Relaxed structures: HfTiO4

Films of HfTiO4 with (100) faces were cut to different thicknesses. Each has the bulk's composition, and bare surfaces. Indices refer to the conventional cell of the ordered crystal (C2/m). The in-plane lattice was held at the bulk's, and all atoms relaxed.

HfTiO4 (C2/m), relaxed in PBEsol (Quantum ESPRESSO):
{"group": "C2/m", "cell": {"a": 10.767, "b": 3.885, "c": 7.753, "beta": 111.16}, "sites": [["Hf", "4i", 0.134, 0, 0.6916], ["O", "4i", 0.0777, 0, 0.4087], ["O", "4i", 0.0813, 0, 0.9212], ["O", "4i", 0.1538, 0.5, 0.2031], ["O", "4i", 0.1872, 0.5, 0.717], ["Ti", "4i", 0.1156, 0, 0.184]]}

The (100) surface of HfTiO4 (C2/m), 5.0 Å film, relaxed in PBEsol (Quantum ESPRESSO):
12
Lattice="3.8848 0 0 0 7.7535 0 0 0 16.735" pbc="T T F"
O 0 0.983 6.437
O 0 4.825 6.846
Hf 1.942 0.979 7.054
Ti 1.942 4.821 7.284
O 1.942 2.935 7.628
O 1.942 6.745 7.568
O 1.942 0.931 9.107
O 1.942 4.875 9.167
Ti 1.942 6.799 9.451
Hf 1.942 2.888 9.681
O 0 6.795 9.889
O 0 2.883 10.298

The (100) surface of HfTiO4 (C2/m), 10.0 Å film, relaxed in PBEsol (Quantum ESPRESSO):
24
Lattice="3.8848 0 0 0 7.7535 0 0 0 21.7492" pbc="T T F"
O 0 0.973 6.441
O 0 4.833 6.862
Hf 1.942 0.973 7.049
Ti 1.942 4.828 7.28
O 1.942 2.939 7.597
O 1.942 6.742 7.567
O 1.942 0.928 9.117
O 1.942 4.878 9.187
Ti 1.942 6.799 9.51
Hf 1.942 2.891 9.709
O 0 6.796 9.911
O 0 2.87 10.252
O 1.942 6.806 11.497
O 1.942 2.88 11.838
Hf 0 6.786 12.04
Ti 0 2.877 12.24
O 0 0.995 12.632
O 0 4.798 12.562
O 0 2.935 14.182
O 0 6.737 14.152
Ti 0 4.848 14.469
Hf 0 0.95 14.7
O 1.942 4.843 14.887
O 1.942 0.95 15.308

The (100) surface of HfTiO4 (C2/m), 15.0 Å film, relaxed in PBEsol (Quantum ESPRESSO):
36
Lattice="3.8848 0 0 0 7.7535 0 0 0 26.7634" pbc="T T F"
O 0 0.973 6.438
O 0 4.834 6.856
Hf 1.942 0.973 7.046
Ti 1.942 4.83 7.274
O 1.942 2.94 7.593
O 1.942 6.742 7.563
O 1.942 0.929 9.114
O 1.942 4.879 9.181
Ti 1.942 6.8 9.507
Hf 1.942 2.892 9.703
O 0 6.798 9.906
O 0 2.875 10.243
O 1.942 6.791 11.495
O 1.942 2.89 11.835
Hf 0 6.779 12.033
Ti 0 2.888 12.222
O 0 1 12.602
O 0 4.794 12.563
O 0 2.939 14.201
O 0 6.733 14.161
Ti 0 4.845 14.541
Hf 0 0.954 14.73
O 1.942 4.843 14.928
O 1.942 0.942 15.268
O 0 4.858 16.52
O 0 0.934 16.858
Hf 1.942 4.84 17.061
Ti 1.942 0.933 17.257
O 1.942 2.854 17.583
O 1.942 6.804 17.65
O 1.942 0.99 19.2
O 1.942 4.793 19.17
Ti 1.942 2.903 19.489
Hf 1.942 6.76 19.718
O 0 2.899 19.907
O 0 6.759 20.325
